Relaxed structures: InGaAlN3

Films of InGaAlN3 were cut with (001) or (100) faces. Each has the bulk's composition, and bare surfaces. Indices refer to the conventional cell of the ordered crystal (P21). The in-plane lattice was held at the bulk's, and all atoms relaxed.

The (100) surface of InGaAlN3 (P21), 9.8 Å film, relaxed in PBEsol (VASP):
24
Lattice="5.6756 0 0 0 5.2738 0 0 0 21.2412" pbc="T T F"
N 3.965 4.465 6.501
N 1.978 2.083 6.623
In 2.066 0.018 6.668
Al 3.668 2.715 6.785
N 4.794 1.888 7.999
Ga 4.767 5.21 8.077
Ga 0.924 2.58 8.153
N 0.892 4.533 8.311
N 3.671 4.732 9.664
N 1.695 1.844 9.835
In 3.735 2.556 9.794
Al 1.845 5.22 9.821
Al 0.979 2.583 11.42
N 1.129 4.481 11.406
In 4.765 5.193 11.447
N 4.829 2.095 11.577
N 1.932 1.897 12.93
Ga 1.9 5.217 13.089
Ga 3.733 2.573 13.164
N 3.706 4.525 13.243
Al 4.832 0.078 14.456
In 0.758 2.655 14.573
N 0.847 4.72 14.619
N 4.535 1.828 14.74
